NbMo2Ir (Ama2)

The starting structure is that of Mo3Ir (Pm-3n), with 1/3 of the Mo replaced by Nb in one ordered arrangement.

Our DFT code relaxed the cell in PBEsol, with our DFT code's soft PAW datasets, plane waves to 420 eV, Gaussian smearing of 0.1 eV. A copy was also relaxed with the hybrid HSE06 (our DFT code) and the machine-learned potential PET-OMAD-S.

Computing times, on virtual CPUs of a shared AMD EPYC server
Method | k-points | One run
PBEsol (our DFT code) | 8×8×8 | 88 s on 1 CPU
r2SCAN (our DFT code) | 8×8×8 | 2.3 min on 1 CPU
MS-PBEl (VASP) | 8×8×8 | not given
HSE06 (our DFT code) | 7×7×7 | 64 s on 8 CPUs
PET-OMAD-S | n/a | under 1 s on 1 CPU
One run is the wall time to compute the 8-atom cell from scratch, at fixed geometry with those k-points, plus any analysis of its bands, orbitals and charges, which differs between methods.

HSE06 tends to make a metal's bands too wide and its moments too large, so a GGA is often nearer to measurement. The density of states is a broadened average over interpolated bands, and can be 20% or more from the value at the Fermi level itself.

The crystal is orthorhombic (Ama2). Its primitive cell in JSON:
{"lattice_angstrom": [[4.9941, 0.0, 0.0], [0.0, 3.5411, 3.5256], [0.0, -3.5411, 3.5256]], "species": ["Nb", "Nb", "Mo", "Mo", "Mo", "Mo", "Ir", "Ir"], "fractional": [[0.75, 0.9956, 0.25], [0.25, 0.25, 0.9956], [0.75, 0.9932, 0.7509], [0.25, 0.7509, 0.9932], [0.0, 0.5056, 0.5056], [0.5, 0.5056, 0.5056], [0.25, 0.006, 0.493], [0.75, 0.493, 0.006]]}

At 0 K, PBEsol finds an imaginary vibration in a supercell of 64 atoms, which may only come from too few k-points.

Property | PBEsol | HSE06 | PET-OMAD-S
Formation energy (eV/atom) | −0.219 | −0.239 | −0.211
Volume per atom (Å³) | 15.59 | 15.66 | 15.59
Bulk modulus (GPa) | 280 | n/a | 255
Density of states at E_F (states/eV per atom) | 1.07 | 0.73 | n/a
Shear modulus (GPa) | 116 | n/a | 97
Debye temperature from elasticity (K) | 404 | n/a | 369

It has no band gap in PBEsol, and the states at the Fermi level are mainly Mo d and Ir d. It has none in HSE06 either.